Crystal record: Pb10Mg2Te3Se6S3 (I4/mmm)

This crystal was built from Pb5SnS6 (P4/mmm; itself made from PbS by substitution) by making a 1 + 1 superlattice of S and Se (100) planes ({110} on the underlying cubic axes), then replacing Sn by Mg, then replacing 50% of the S by Te in an ordered pattern.

The geometry is from HSE06 (our DFT code, 420 eV cutoff) under symmetry constraints. Values from r2SCAN (our DFT code) follow a separate relaxation.

Computing times, on virtual CPUs of a shared AMD EPYC server
Method | k-points | One run
HSE06 (our DFT code) | 4×4×4 | 60 s on 16 CPUs
r2SCAN (our DFT code) | 4×4×4 | 1.7 min on 2 CPUs
DD-RSH-CAM (VASP) | 2×2×2 | not given
G0W0@r2SCAN (VASP) | 2×2×2 | not given
One run is the wall time to compute the 24-atom cell from scratch, at fixed geometry with those k-points, plus any analysis of its bands, orbitals and charges, which differs between methods. One run of DD-RSH-CAM (VASP) leaves out the run for its permittivity.

A machine-learned potential finds that this structure, once disturbed, distorts and gains at least 23 meV per atom. Spin-orbit coupling is left out of the properties listed below, though the crystal holds Pb and Te. The formation energy's elemental references include the S8 molecule. A review of the runs doubts the band gap from PBEsol (our DFT code), as a threshold in the analysis may have set a very small gap to zero, or decided whether a gap counts as direct.

data_Pb10Mg2Te3Se6S3
_symmetry_space_group_name_H-M 'I4/mmm'
_symmetry_Int_Tables_number 139
_cell_length_a 6.189
_cell_length_b 6.189
_cell_length_c 36.3
_cell_angle_alpha 90
_cell_angle_beta 90
_cell_angle_gamma 90
loop_
_atom_site_label
_atom_site_fract_x
_atom_site_fract_y
_atom_site_fract_z
Se1 0 0.5 0.25
Te1 0 0 0.324
S1 0 0 0.1749
Se2 0 0.5 0.0837
S2 0 0 0.5
Te2 0 0 0
Mg1 0 0 0.2438
Pb1 0 0.5 0.1706
Pb2 0 0 0.4196
Pb3 0 0 0.0895
Pb4 0 0.5 0

At 0 K, the machine-learned potential PET-OMat-S finds it unstable, with imaginary vibration at the zone centre (down to 114i cm⁻¹).

Property | Method and value
Band gap (eV) | HSE06 gives 0.58, r2SCAN gives 0.46
Formation energy (eV/atom) | HSE06 gives −0.618, r2SCAN gives −0.691
Volume per atom (Å³) | HSE06 gives 28.97, r2SCAN gives 29.10
Harmonic-mean electron mass (m_e) | r2SCAN gives 0.152

Local-orbital PBEsol in the program CP2K disagrees on the band gap, giving 0.00 eV. PBEsol in our DFT code disagrees on the band gap, giving 0.00 eV. mBJ in the program VASP has no result, as it failed a test of convergence.